Crystal record: Mg3Sc4Cu (P4/mmm)

Mg3Sc4Cu was modelled from Mg3Sc4Ru (P4/mmm) by replacing Ru by Cu.

Structure relaxed by r2SCAN in our DFT code. Relaxed separately: the hybrid HSE06 (our DFT code), PBEsol (our DFT code) and the machine-learned potential SevenNet-0.

Computing times, on virtual CPUs of a shared AMD EPYC server
Method | k-points | One run
r2SCAN (our DFT code) | 11×11×2 | 52 s on 1 CPU
r2SCAN (VASP) | 11×11×2 | not given
PBEsol (our DFT code) | 11×11×2 | 30 s on 1 CPU
r2SCAN (our DFT code, second run) | 11×11×2 | 32 s on 1 CPU
HSE06 (our DFT code) | 9×9×2 | 47 s on 4 CPUs
SevenNet-0 | n/a | under 1 s on 1 CPU
One run is the wall time to compute the 8-atom cell from scratch, at fixed geometry with those k-points, plus any analysis of its bands, orbitals and charges, which differs between methods.

HSE06 tends to make a metal's bands too wide and its moments too large, so a GGA is often nearer to measurement. The density of states is a broadened average over interpolated bands, and can be 20% or more from the value at the Fermi level itself.

data_Mg3Sc4Cu
_symmetry_space_group_name_H-M 'P4/mmm'
_symmetry_Int_Tables_number 123
_cell_length_a 3.316
_cell_length_b 3.316
_cell_length_c 15.851
_cell_angle_alpha 90
_cell_angle_beta 90
_cell_angle_gamma 90
loop_
_atom_site_label
_atom_site_fract_x
_atom_site_fract_y
_atom_site_fract_z
Mg1 0.5 0.5 0
Mg2 0.5 0.5 0.2664
Sc1 0 0 0.134
Sc2 0 0 0.4033
Cu1 0.5 0.5 0.5

At 0 K, PBEsol finds an imaginary vibration in a supercell of 256 atoms, which may only come from too few k-points.

Property | r2SCAN | HSE06 | PBEsol | SevenNet-0
Formation energy (eV/atom) | −0.099 | −0.097 | −0.079 | −0.119
Volume per atom (Å³) | 21.79 | 21.87 | 21.19 | 21.70
Bulk modulus (GPa) | n/a | n/a | n/a | 61
Density of states at E_F (states/eV per atom) | 0.91 | 0.65 | 1.10 | n/a
Highest phonon at Γ (cm⁻¹) | n/a | 265 | 263 | 189

It has no band gap in r2SCAN, and the states at the Fermi level are mainly Sc d. It has none in HSE06 either.